Cs2TiWBr6 (P-3m1)

Cs2TiWBr6 was built from Cs2TiWI6 (P-3m1; itself made from CsVBr3 by substitution) by replacing I by Br.

We optimised the atoms and lattice with plane-wave PBE in Quantum ESPRESSO, keeping the symmetry. For comparison we relaxed it with the machine-learned potential PET-MAD-S 1.6 and PBEsol (VASP).

Computing times, on virtual CPUs of a shared server
Method | k-points | One run
PBE (Quantum ESPRESSO) | 4×4×6 | 2.7 min on 8 CPUs
PBEsol (VASP) | 4×4×6 | not given
r2SCAN (VASP) | 4×4×6 | not given
PET-MAD-S 1.6 | n/a | under 1 s on 1 CPU
One run is the wall time to compute the 10-atom cell from scratch, at fixed geometry with those k-points, plus any analysis of its bands, orbitals and charges, which differs between methods.

A machine-learned potential finds that this structure, once disturbed, distorts and gains at least 39 meV per atom. The density of states is a broadened average over interpolated bands, and can be 20% or more from the value at the Fermi level itself. The orbitals' densities at the program's own Fermi level add up to more than the PBE density of states. Two such values in three are over 10% too low, and some by half. The formation energy's elemental references include the Br2 molecule.

Formation energy (eV/atom): PBE gives −1.087, PET-MAD-S 1.6 gives −1.273, PBEsol gives −1.165
Volume per atom (Å³): PBE gives 32.50, PET-MAD-S 1.6 gives 30.46, PBEsol gives 29.62
Bulk modulus (GPa): PET-MAD-S 1.6 gives 20
Density of states at E_F (states/eV per atom): PBE gives 0.31, PBEsol gives 0.29

It has no band gap in PBE, and the states at the Fermi level are mainly Ti d and W d.

At 0 K, PET-MAD-S 1.6 finds it unstable, with imaginary vibration at the zone centre (down to 215i cm⁻¹).

The crystal is trigonal (P-3m1). Its primitive cell in extended XYZ format, in Å:
10
Lattice="8.3157 0 0 -4.1579 7.2016 0 0 0 5.4266" pbc="T T T"
Ti 0 0 0
Br -2.155 6.045 1.393
Br 4.158 4.889 4.034
Br 0 2.312 1.393
Br 6.313 1.156 4.034
Br 2.002 1.156 4.034
Br 2.155 6.045 1.393
Cs 4.158 2.401 1.33
Cs 0 4.801 4.096
W 0 0 2.713